Computed properties of AgAu3Hg4Se2S2 (P1)

AgAu3Hg4Se2S2 was built from AuHgS (C2/m) by replacing 25% of the Au by Ag in an ordered pattern, then replacing 50% of the S by Se in an ordered pattern.

Method
The geometry is from PBEsol (VASP, 450 eV cutoff). Single-point runs followed with the hybrid HSE06 (VASP).

Computing times, on virtual CPUs of a shared Intel Xeon server
Method | k-points | One run
PBEsol (VASP) | 4×4×4 | 3.2 min on 2 CPUs
r2SCANh (VASP) | 3×3×2 | 5.4 min on 16 CPUs
HSE06 (VASP) | 3×3×2 | 4.6 min on 16 CPUs
One run is the wall time to compute the 12-atom cell from scratch, at fixed geometry with those k-points, plus any analysis of its bands, orbitals and charges, which differs between methods.

Spin-orbit coupling is left out of the properties listed below, though the crystal holds Hg. The formation energy's elemental references include the S8 molecule.

Structure
data_AgAu3Hg4Se2S2
_symmetry_space_group_name_H-M 'P1'
_symmetry_Int_Tables_number 1
_cell_length_a 6.249
_cell_length_b 7.096
_cell_length_c 7.226
_cell_angle_alpha 67.42
_cell_angle_beta 87.03
_cell_angle_gamma 87.76
loop_
_atom_site_label
_atom_site_fract_x
_atom_site_fract_y
_atom_site_fract_z
Se1 0.289 0.7649 0.0806
Se2 0.786 0.7736 0.5809
S1 0.2206 0.2378 0.4145
S2 0.7184 0.2345 0.9105
Ag1 0.2446 0.0127 0.2448
Au1 0.7458 0.0156 0.7436
Au2 0.2433 0.0042 0.7392
Au3 0.7444 0.0055 0.2363
Hg1 0.9243 0.5976 0.1977
Hg2 0.4185 0.6059 0.6948
Hg3 0.5838 0.3726 0.3329
Hg4 0.0813 0.3753 0.8241

Properties
Band gap (eV): PBEsol gives 0.37, HSE06 gives 1.06
Formation energy (eV/atom): PBEsol gives −0.070
Volume per atom (Å³): PBEsol gives 24.62

In PBEsol the gap is direct in this ordered cell. r2SCAN in the program VASP has no result, as it relaxes the crystal to another structure.

Stability
At 0 K, the machine-learned potential PET-MAD-S 1.6 finds no imaginary vibration in a supercell of 24 atoms.